Relaxed structures: As4O7

In As4O7, every O atom was replaced by S or Se. Each began in the structure of As4O7, and the atoms and the lattice relaxed within its symmetry.

As4O7 (P-1), relaxed in r2SCAN+D3(BJ):
{"group": "P-1", "cell": {"a": 6.501, "b": 6.815, "c": 6.991, "alpha": 102.9, "beta": 90.17, "gamma": 109.04}, "sites": [["As", "1a", 0, 0, 0], ["As", "1b", 0, 0, 0.5], ["As", "2i", 0.2498, 0.4555, 0.3708], ["As", "2i", 0.2874, 0.4332, 0.9072], ["As", "2i", 0.4428, 0.0579, 0.2627], ["O", "2i", 0.083, 0.2836, 0.5028], ["O", "2i", 0.0999, 0.0751, 0.7701], ["O", "2i", 0.125, 0.2995, 0.1081], ["O", "2i", 0.2547, 0.9643, 0.0481], ["O", "2i", 0.2654, 0.9832, 0.4456], ["O", "2i", 0.4676, 0.3459, 0.3315], ["O", "2i", 0.4789, 0.6529, 0.1086]]}

As4O7 (P-1), relaxed in rVV10:
{"group": "P-1", "cell": {"a": 6.473, "b": 6.776, "c": 7.148, "alpha": 76.14, "beta": 89.85, "gamma": 73.21}, "sites": [["As", "1a", 0, 0, 0], ["As", "1b", 0, 0, 0.5], ["As", "2i", 0.2544, 0.5366, 0.3762], ["As", "2i", 0.2827, 0.5637, 0.9071], ["As", "2i", 0.4528, 0.9578, 0.2581], ["O", "2i", 0.0846, 0.7078, 0.5096], ["O", "2i", 0.1034, 0.9247, 0.7698], ["O", "2i", 0.1219, 0.6951, 0.1106], ["O", "2i", 0.2603, 0.046, 0.0427], ["O", "2i", 0.27, 0.0297, 0.4429], ["O", "2i", 0.4748, 0.345, 0.1147], ["O", "2i", 0.4783, 0.6574, 0.332]]}

As4S7 (P-1), unstable to distortion according to a learned potential, relaxed in rVV10:
{"group": "P-1", "cell": {"a": 8.276, "b": 8.394, "c": 8.722, "alpha": 69.79, "beta": 74.55, "gamma": 78.02}, "sites": [["As", "1a", 0, 0, 0], ["As", "1c", 0, 0.5, 0], ["As", "2i", 0.2302, 0.3832, 0.542], ["As", "2i", 0.3136, 0.9297, 0.5287], ["As", "2i", 0.4603, 0.2315, 0.9376], ["S", "2i", 0.0605, 0.555, 0.6736], ["S", "2i", 0.1043, 0.125, 0.6697], ["S", "2i", 0.1964, 0.7268, 0.9138], ["S", "2i", 0.2543, 0.0635, 0.0855], ["S", "2i", 0.2927, 0.4843, 0.053], ["S", "2i", 0.473, 0.1364, 0.3263], ["S", "2i", 0.4763, 0.3245, 0.6594]]}

As4Se7 (P-1), unstable to distortion according to a learned potential, relaxed in rVV10:
{"group": "P-1", "cell": {"a": 8.097, "b": 9.055, "c": 9.236, "alpha": 71.03, "beta": 76.77, "gamma": 73.37}, "sites": [["As", "1a", 0, 0, 0], ["As", "1b", 0, 0, 0.5], ["As", "2i", 0.2285, 0.5355, 0.3785], ["As", "2i", 0.2931, 0.5321, 0.9393], ["As", "2i", 0.4891, 0.0812, 0.7909], ["Se", "2i", 0.0568, 0.6713, 0.5656], ["Se", "2i", 0.0744, 0.6734, 0.1465], ["Se", "2i", 0.1834, 0.9238, 0.7349], ["Se", "2i", 0.2603, 0.0857, 0.0688], ["Se", "2i", 0.3351, 0.0269, 0.4603], ["Se", "2i", 0.476, 0.3202, 0.1273], ["Se", "2i", 0.4851, 0.3646, 0.6884]]}
